Relaxed structures: ScInGa2O6

In ScInGa2O6, a fraction x of the Ga atoms was replaced by Al. Every composition used one cell of 10 atoms with 2 of these sites, and the atoms and the lattice relaxed.

ScInGa2O6 (R3), relaxed in PBEsol (VASP):
{"group": "R3", "cell": {"a": 5.192, "c": 14.035}, "sites": [["Ga", "3a", 0, 0, 0.1499], ["Ga", "3a", 0, 0, 0.852], ["In", "3a", 0, 0, 0.3628], ["O", "9b", 0.0233, 0.6371, 0.4196], ["O", "9b", 0.0332, 0.3561, 0.9117], ["Sc", "3a", 0, 0, 0.6414]]}

ScInGa2O6 (R3), relaxed in vdW-DF-cx (SIESTA):
{"group": "R3", "cell": {"a": 5.242, "c": 14.063}, "sites": [["Ga", "3a", 0, 0, 0.1495], ["Ga", "3a", 0, 0, 0.8535], ["In", "3a", 0, 0, 0.3651], ["O", "9b", 0.0246, 0.6349, 0.4187], ["O", "9b", 0.0316, 0.3578, 0.9116], ["Sc", "3a", 0, 0, 0.6407]]}

ScInAlGaO6 (R3), relaxed in PBEsol (VASP):
{"group": "R3", "cell": {"a": 5.13, "c": 13.967}, "sites": [["Al", "3a", 0, 0, 0.8478], ["Ga", "3a", 0, 0, 0.1504], ["In", "3a", 0, 0, 0.3618], ["O", "9b", 0.0253, 0.7228, 0.7555], ["O", "9b", 0.0336, 0.3431, 0.9116], ["Sc", "3a", 0, 0, 0.6386]]}

ScInAlGaO6 (R3), relaxed in vdW-DF-cx (SIESTA):
{"group": "R3", "cell": {"a": 5.175, "c": 13.988}, "sites": [["Al", "3a", 0, 0, 0.8486], ["Ga", "3a", 0, 0, 0.15], ["In", "3a", 0, 0, 0.364], ["O", "9b", 0.0269, 0.7259, 0.7549], ["O", "9b", 0.0319, 0.3433, 0.9117], ["Sc", "3a", 0, 0, 0.6376]]}

ScInAl2O6 (R3), relaxed in PBEsol (VASP):
{"group": "R3", "cell": {"a": 5.06, "c": 13.923}, "sites": [["Al", "3a", 0, 0, 0.1533], ["Al", "3a", 0, 0, 0.8454], ["In", "3a", 0, 0, 0.635], ["O", "9b", 0.0178, 0.3707, 0.4242], ["O", "9b", 0.0574, 0.7057, 0.9109], ["Sc", "3a", 0, 0, 0.3607]]}

ScInAl2O6 (R3), relaxed in vdW-DF-cx (SIESTA):
{"group": "R3", "cell": {"a": 5.098, "c": 13.939}, "sites": [["Al", "3a", 0, 0, 0.1527], ["Al", "3a", 0, 0, 0.8452], ["In", "3a", 0, 0, 0.6321], ["O", "9b", 0.0172, 0.3149, 0.7577], ["O", "9b", 0.0611, 0.7091, 0.9117], ["Sc", "3a", 0, 0, 0.3616]]}
